Monoclinic Y4AsP2Sb from first principles

This crystal was derived from Y4As3Sb (Cmmm) by replacing 66.7% of the As by P in an ordered pattern, then rearranging the P and Sb atoms into a pattern of space group P2/m.

We optimised the atoms and lattice with plane-wave r2SCAN in VASP, keeping the symmetry. For comparison we relaxed it with PBEsol (GPAW) and the machine-learned potential PET-OMat-S.

Computing times, on virtual CPUs of a shared Intel Xeon server
Method | k-points | One run
r2SCAN (VASP) | 5×9×5 | not given
r2SCAN (GPAW) | 5×9×5 | 6.1 min on 8 CPUs
PBEsol (GPAW) | 5×9×5 | 4.2 min on 6 CPUs
HSE06 (VASP) | 3×5×3 | not given
PET-OMat-S | n/a | under 1 s on 1 CPU
One run is the wall time to compute the 8-atom cell from scratch, at fixed geometry with those k-points, plus any analysis of its bands, orbitals and charges, which differs between methods.

The formation energy's elemental references include orthorhombic P.

The crystal is monoclinic (P2/m). Its primitive cell in JSON:
{"lattice_angstrom": [[4.1389, -5.8441, 0.0], [0.0, 0.0, -4.1208], [4.1618, 5.8603, 0.0]], "species": ["As", "P", "P", "Sb", "Y", "Y", "Y", "Y"], "fractional": [[0.0, 0.5, 0.0], [0.0, 0.0, 0.5], [0.5, 0.5, 0.5], [0.5, 0.0, 0.0], [0.247, 0.0, 0.2614], [0.753, 0.0, 0.7386], [0.7628, 0.5, 0.2672], [0.2372, 0.5, 0.7328]]}

At 0 K, PET-OMat-S finds no imaginary vibration in a supercell of 16 atoms.

Property | r2SCAN | PBEsol | PET-OMat-S
Formation energy (eV/atom) | −1.718 | −1.518 | −1.477
Volume per atom (Å³) | 25.02 | 23.93 | 24.94
Bulk modulus (GPa) | n/a | n/a | 71

It has no band gap in r2SCAN.